Computed properties of Na2LiInI4 (I4/mmm)

This crystal was derived from Na3GaI4 (I4/mmm) by replacing 33.3% of the Na by Li in an ordered pattern, then replacing Ga by In.

How was it computed?
Our DFT code relaxed the cell in HSE06, with our DFT code's soft PAW datasets, plane waves to 420 eV, Gaussian smearing of 0.02 eV. A copy was also relaxed with r2SCAN (our DFT code) and the hybrid HISS+SOC (our DFT code).

Computing times, on virtual CPUs of a shared AMD EPYC server
Method | k-points | One run
HSE06 (our DFT code) | 5×5×5 | 42 s on 6 CPUs
r2SCAN (our DFT code) | 5×5×5 | 44 s on 1 CPU
SCAN (GPAW) | 5×5×5 | not given
MN15-L (VASP) | 5×5×5 | not given
HISS+SOC (our DFT code) | 3×3×3 | 2.5 min on 4 CPUs
One run is the wall time to compute the 8-atom cell from scratch, at fixed geometry with those k-points, plus any analysis of its bands, orbitals and charges, which differs between methods. Semilocal runs correct the energies, forces and stresses of HISS+SOC (our DFT code) for a coarse k-mesh, and a single run's time leaves them out.

A machine-learned potential finds that this structure, once disturbed, distorts and gains at least 7 meV per atom. The formation energy's elemental references include the I2 molecule. HISS is a doubly range-separated hybrid on PBE, with exact exchange only at middle range.

Where are the atoms?
data_Na2LiInI4
_symmetry_space_group_name_H-M 'I4/mmm'
_symmetry_Int_Tables_number 139
_cell_length_a 6.661
_cell_length_b 6.661
_cell_length_c 12.77
_cell_angle_alpha 90
_cell_angle_beta 90
_cell_angle_gamma 90
loop_
_atom_site_label
_atom_site_fract_x
_atom_site_fract_y
_atom_site_fract_z
Li1 0 0 0
Na1 0 0.5 0.25
In1 0 0 0.5
I1 0 0.5 0
I2 0 0 0.2246

What is known of its stability?
At 0 K, HSE06 finds it unstable, with imaginary vibration at the zone centre (down to 118i cm⁻¹).

What does the calculation predict?
Band gap (eV): HSE06 gives 2.22, r2SCAN gives 1.89, HISS+SOC gives 2.15
Formation energy (eV/atom): HSE06 gives −1.200, r2SCAN gives −1.301
Volume per atom (Å³): HSE06 gives 35.41, r2SCAN gives 35.00, HISS+SOC gives 35.03
Bulk modulus (GPa): HISS+SOC gives 17
Harmonic-mean electron mass (m_e): r2SCAN gives 0.259, HISS+SOC gives 0.249
Harmonic-mean hole mass (m_e): r2SCAN gives 0.25, HISS+SOC gives 0.24

In HSE06 the gap is direct. WC in the program GPAW disagrees on the band gap, giving 1.33 eV.